Relaxed structures: LiF

In LiF, every F atom was replaced by Cl or I. Each began in the structure of LiF, and the atoms and the lattice relaxed within its symmetry.

LiF (P63/mmc), relaxed in r2SCAN (our DFT code):
{"group": "P6_3/mmc", "cell": {"a": 3.28, "c": 4.0}, "sites": [["F", "2d", "1/3", "2/3", 0.75], ["Li", "2c", "1/3", "2/3", 0.25]]}

LiF (P63/mmc), relaxed in LDA (Quantum ESPRESSO):
{"group": "P6_3/mmc", "cell": {"a": 3.225, "c": 3.909}, "sites": [["F", "2d", "1/3", "2/3", 0.75], ["Li", "2c", "1/3", "2/3", 0.25]]}

LiF (P63/mmc), relaxed in r2SCAN+D3(BJ)-ATM (our DFT code):
{"group": "P6_3/mmc", "cell": {"a": 3.264, "c": 3.982}, "sites": [["F", "2d", "1/3", "2/3", 0.75], ["Li", "2c", "1/3", "2/3", 0.25]]}

LiF (P63/mmc), relaxed in mBEEF (VASP):
{"group": "P6_3/mmc", "cell": {"a": 3.251, "c": 4.022}, "sites": [["F", "2d", "1/3", "2/3", 0.75], ["Li", "2c", "1/3", "2/3", 0.25]]}

LiF (P63/mmc), relaxed in HSE06 (VASP):
{"group": "P6_3/mmc", "cell": {"a": 3.29, "c": 4.023}, "sites": [["F", "2d", "1/3", "2/3", 0.75], ["Li", "2c", "1/3", "2/3", 0.25]]}

LiF (P63/mmc), relaxed in HSEsol+SOC (our DFT code):
{"group": "P6_3/mmc", "cell": {"a": 3.266, "c": 3.972}, "sites": [["F", "2d", "1/3", "2/3", 0.75], ["Li", "2c", "1/3", "2/3", 0.25]]}

LiCl (P63/mmc), relaxed in r2SCAN (our DFT code):
{"group": "P6_3/mmc", "cell": {"a": 4.161, "c": 5.235}, "sites": [["Cl", "2d", "1/3", "2/3", 0.75], ["Li", "2c", "1/3", "2/3", 0.25]]}

LiCl (P63/mmc), relaxed in PBEsol (our DFT code):
{"group": "P6_3/mmc", "cell": {"a": 4.155, "c": 5.144}, "sites": [["Cl", "2d", "1/3", "2/3", 0.75], ["Li", "2c", "1/3", "2/3", 0.25]]}

LiCl (P63/mmc), relaxed in mBEEF (VASP):
{"group": "P6_3/mmc", "cell": {"a": 4.065, "c": 5.396}, "sites": [["Cl", "2d", "1/3", "2/3", 0.75], ["Li", "2c", "1/3", "2/3", 0.25]]}

LiCl (P63/mmc), relaxed in HSE06 (VASP):
{"group": "P6_3/mmc", "cell": {"a": 4.16, "c": 5.249}, "sites": [["Cl", "2d", "1/3", "2/3", 0.75], ["Li", "2c", "1/3", "2/3", 0.25]]}

LiCl (P63/mmc), relaxed in HSEsol+SOC (our DFT code):
{"group": "P6_3/mmc", "cell": {"a": 4.139, "c": 5.146}, "sites": [["Cl", "2d", "1/3", "2/3", 0.75], ["Li", "2c", "1/3", "2/3", 0.25]]}

LiI (P63/mmc), unstable to distortion according to a learned potential, relaxed in r2SCAN (our DFT code):
{"group": "P6_3/mmc", "cell": {"a": 4.841, "c": 6.34}, "sites": [["I", "2d", "1/3", "2/3", 0.75], ["Li", "2c", "1/3", "2/3", 0.25]]}

LiI (P63/mmc), unstable to distortion according to a learned potential, relaxed in PBEsol (our DFT code):
{"group": "P6_3/mmc", "cell": {"a": 4.822, "c": 6.095}, "sites": [["I", "2d", "1/3", "2/3", 0.75], ["Li", "2c", "1/3", "2/3", 0.25]]}

LiI (P63/mmc), unstable to distortion according to a learned potential, relaxed in LDA (Quantum ESPRESSO):
{"group": "P6_3/mmc", "cell": {"a": 4.733, "c": 5.99}, "sites": [["I", "2d", "1/3", "2/3", 0.75], ["Li", "2c", "1/3", "2/3", 0.25]]}

LiI (P63/mmc), unstable to distortion according to a learned potential, relaxed in r2SCAN+D3(BJ)-ATM (our DFT code):
{"group": "P6_3/mmc", "cell": {"a": 4.803, "c": 6.266}, "sites": [["I", "2d", "1/3", "2/3", 0.75], ["Li", "2c", "1/3", "2/3", 0.25]]}

LiI (P63/mmc), unstable to distortion according to a learned potential, relaxed in HSE06 (VASP):
{"group": "P6_3/mmc", "cell": {"a": 4.831, "c": 6.298}, "sites": [["I", "2d", "1/3", "2/3", 0.75], ["Li", "2c", "1/3", "2/3", 0.25]]}

LiI (P63/mmc), unstable to distortion according to a learned potential, relaxed in HSEsol+SOC (our DFT code):
{"group": "P6_3/mmc", "cell": {"a": 4.809, "c": 6.139}, "sites": [["I", "2d", "1/3", "2/3", 0.75], ["Li", "2c", "1/3", "2/3", 0.25]]}
